Computed properties of FePtMn3Ni3 (Pm)

This crystal was derived from FePtNi6 (P-6m2) by replacing 50% of the Ni by Mn in an ordered pattern.

How was it computed?
PBEsol: plane-wave DFT (VASP), gave the structure
PET-OMat-S: machine-learned potential, relaxed for itself
r2SCAN: meta-GGA DFT (VASP), at the PBEsol geometry

Computing times, on virtual CPUs of a shared AMD EPYC server
Method | k-points | One run
PBEsol (VASP) | 9×9×9 | not given
r2SCAN (VASP) | 9×9×9 | not given
PET-OMat-S | n/a | under 1 s on 1 CPU
PBEsol+DMFT (w2dynamics) | 8×8×8 | 28 min on 16 CPUs
One run is the wall time to compute the 8-atom cell from scratch, at fixed geometry with those k-points, plus any analysis of its bands, orbitals and charges, which differs between methods. DMFT's k-points and times are for primitive cells, which can have fewer atoms, and one run covers its bands and all the iterations of its loop.

A machine-learned potential finds that this structure, once disturbed, distorts and gains at least 24 meV per atom. The formation energy's elemental references include antiferromagnetic fcc Mn. Bulk FePtMn3Ni3 was computed with parallel spins. At its relaxed geometry under PBEsol, one antiparallel start ends about 20 meV per magnetic atom higher, and no other order was tried.

Where are the atoms?
The crystal is monoclinic (Pm). Its primitive cell in fractional coordinates:
a, b, c = 5.022, 5.527, 4.089 Å; α, β, γ = 90°, 90°, 123.54°
Fe 0.921 0.9617 0
Ni 0.4584 0.4544 0
Ni 0.9773 0.4843 0
Ni 0.3604 0.1814 0.5
Mn 0.4433 0.001 0
Mn 0.8953 0.2011 0.5
Mn 0.879 0.6799 0.5
Pt 0.3987 0.7029 0.5

What is known of its stability?
At 0 K, PET-OMat-S finds no imaginary vibration in a supercell of 64 atoms. In PBEsol it is unstable against its elements.

What does the calculation predict?
Property | PBEsol | PET-OMat-S | r2SCAN
Formation energy (eV/atom) | 0.036 | −0.037 | n/a
Spin moment per atom (μB) | 1.59 | n/a | 1.99
Volume per atom (Å³) | 11.82 | 12.48 | n/a
Bulk modulus (GPa) | n/a | 130 | n/a

It has no band gap in PBEsol, and the states at the Fermi level are mainly Mn d and Ni d. Dynamical mean-field theory (PBEsol+DMFT in w2dynamics; U = 6.6 eV and J = 0.82 eV on Fe d; U = 6 eV and J = 0.76 eV on Mn d; U = 8.5 eV and J = 0.93 eV on Ni d) describes the paramagnet at 600 K. Such results depend on U and J. The paramagnet is a bad metal, in which d electrons of Fe and Mn scatter too strongly to form quasiparticles, so it has no mass enhancement. It has unscreened d moments of up to 3.4 μB.